Relaxed structures: AuAg

Films of AuAg with (11-20) faces were cut to different thicknesses. Each has the bulk's composition, and bare surfaces. The in-plane lattice was held at the bulk's, and all atoms relaxed.

The (11-20) surface of AuAg (P-6m2), 5.9 Å film, relaxed in PBE (GPAW):
8
Lattice="4.8473 0 0 0 5.0689 0 0 0 17.3898" pbc="T T F"
Ag 2.424 2.604 6.586
Au 0 4.16 6.682
Au 0 1.634 7.804
Ag 2.424 0.05 7.911
Ag 2.424 2.585 9.479
Au 0 4.168 9.586
Au 0 1.625 10.708
Ag 2.424 0.07 10.804

The (11-20) surface of AuAg (P-6m2), 7.3 Å film, relaxed in PBE (GPAW):
10
Lattice="4.8473 0 0 0 5.0689 0 0 0 18.853" pbc="T T F"
Ag 2.424 2.595 6.561
Au 0 4.153 6.62
Ag 2.424 0.04 7.903
Au 0 1.649 7.857
Ag 2.424 2.531 9.427
Au 0 4.25 9.427
Ag 2.424 0.04 10.95
Au 0 1.649 10.996
Au 0 4.153 12.233
Ag 2.424 2.595 12.292

The (11-20) surface of AuAg (P-6m2), 8.8 Å film, relaxed in PBE (GPAW):
12
Lattice="4.8473 0 0 0 5.0689 0 0 0 20.3163" pbc="T T F"
Ag 2.424 2.591 6.541
Au 0 4.127 6.651
Au 0 1.626 7.836
Ag 2.424 0.033 7.889
Ag 2.424 2.54 9.418
Au 0 4.291 9.502
Au 0 1.757 10.815
Ag 2.424 0.005 10.898
Ag 2.424 2.567 12.428
Au 0 4.16 12.48
Au 0 1.592 13.665
Ag 2.424 0.056 13.776

The (11-20) surface of AuAg (P-6m2), 10.2 Å film, relaxed in PBE (GPAW):
14
Lattice="4.8473 0 0 0 5.0689 0 0 0 21.7796" pbc="T T F"
Ag 2.424 2.591 6.525
Au 0 4.12 6.629
Au 0 1.619 7.842
Ag 2.424 0.039 7.867
Ag 2.424 2.541 9.419
Au 0 4.262 9.471
Ag 2.424 0.021 10.89
Au 0 1.74 10.89
Au 0 4.262 12.309
Ag 2.424 2.541 12.36
Ag 2.424 0.039 13.913
Au 0 1.619 13.937
Au 0 4.12 15.151
Ag 2.424 2.591 15.254
